Relaxed structures: Ge2Si5C

Hydrostatic pressure was applied to Ge2Si5C. The atoms and the lattice relaxed at each pressure.

Ge2Si5C (P3m1), at 3 GPa, relaxed in r2SCAN (VASP):
{"group": "P3m1", "cell": {"a": 3.653, "c": 12.203}, "sites": [["C", "1b", "1/3", "2/3", 0.2155], ["Ge", "1b", "1/3", "2/3", 0.5252], ["Ge", "1c", "2/3", "1/3", 0.9818], ["Si", "1b", "1/3", "2/3", 0.0591], ["Si", "1b", "1/3", "2/3", 0.7192], ["Si", "1c", "2/3", "1/3", 0.2598], ["Si", "1c", "2/3", "1/3", 0.4508], ["Si", "1c", "2/3", "1/3", 0.7885]]}

Ge2Si5C (P3m1), at 3 GPa, relaxed in PBEsol (VASP):
{"group": "P3m1", "cell": {"a": 3.638, "c": 12.204}, "sites": [["C", "1b", "1/3", "2/3", 0.2168], ["Ge", "1b", "1/3", "2/3", 0.5251], ["Ge", "1c", "2/3", "1/3", 0.982], ["Si", "1b", "1/3", "2/3", 0.0609], ["Si", "1b", "1/3", "2/3", 0.7184], ["Si", "1c", "2/3", "1/3", 0.2583], ["Si", "1c", "2/3", "1/3", 0.4492], ["Si", "1c", "2/3", "1/3", 0.7892]]}

Ge2Si5C (P3m1), at 6 GPa, relaxed in r2SCAN (VASP):
{"group": "P3m1", "cell": {"a": 3.618, "c": 12.124}, "sites": [["C", "1b", "1/3", "2/3", 0.2162], ["Ge", "1b", "1/3", "2/3", 0.5254], ["Ge", "1c", "2/3", "1/3", 0.9815], ["Si", "1b", "1/3", "2/3", 0.0596], ["Si", "1b", "1/3", "2/3", 0.7187], ["Si", "1c", "2/3", "1/3", 0.2595], ["Si", "1c", "2/3", "1/3", 0.4502], ["Si", "1c", "2/3", "1/3", 0.7888]]}

Ge2Si5C (P3m1), at 6 GPa, relaxed in PBEsol (VASP):
{"group": "P3m1", "cell": {"a": 3.601, "c": 12.127}, "sites": [["C", "1b", "1/3", "2/3", 0.2175], ["Ge", "1b", "1/3", "2/3", 0.5254], ["Ge", "1c", "2/3", "1/3", 0.9818], ["Si", "1b", "1/3", "2/3", 0.0614], ["Si", "1b", "1/3", "2/3", 0.718], ["Si", "1c", "2/3", "1/3", 0.2578], ["Si", "1c", "2/3", "1/3", 0.4485], ["Si", "1c", "2/3", "1/3", 0.7896]]}

Ge2Si5C (P3m1), at 12 GPa, relaxed in r2SCAN (VASP):
{"group": "P3m1", "cell": {"a": 3.555, "c": 11.993}, "sites": [["C", "1b", "1/3", "2/3", 0.2172], ["Ge", "1b", "1/3", "2/3", 0.5258], ["Ge", "1c", "2/3", "1/3", 0.981], ["Si", "1b", "1/3", "2/3", 0.0606], ["Si", "1b", "1/3", "2/3", 0.7179], ["Si", "1c", "2/3", "1/3", 0.2589], ["Si", "1c", "2/3", "1/3", 0.449], ["Si", "1c", "2/3", "1/3", 0.7895]]}

Ge2Si5C (P3m1), at 12 GPa, relaxed in PBEsol (VASP):
{"group": "P3m1", "cell": {"a": 3.535, "c": 12.001}, "sites": [["C", "1b", "1/3", "2/3", 0.2187], ["Ge", "1b", "1/3", "2/3", 0.5259], ["Ge", "1c", "2/3", "1/3", 0.9813], ["Si", "1b", "1/3", "2/3", 0.0625], ["Si", "1b", "1/3", "2/3", 0.7172], ["Si", "1c", "2/3", "1/3", 0.257], ["Si", "1c", "2/3", "1/3", 0.4469], ["Si", "1c", "2/3", "1/3", 0.7905]]}
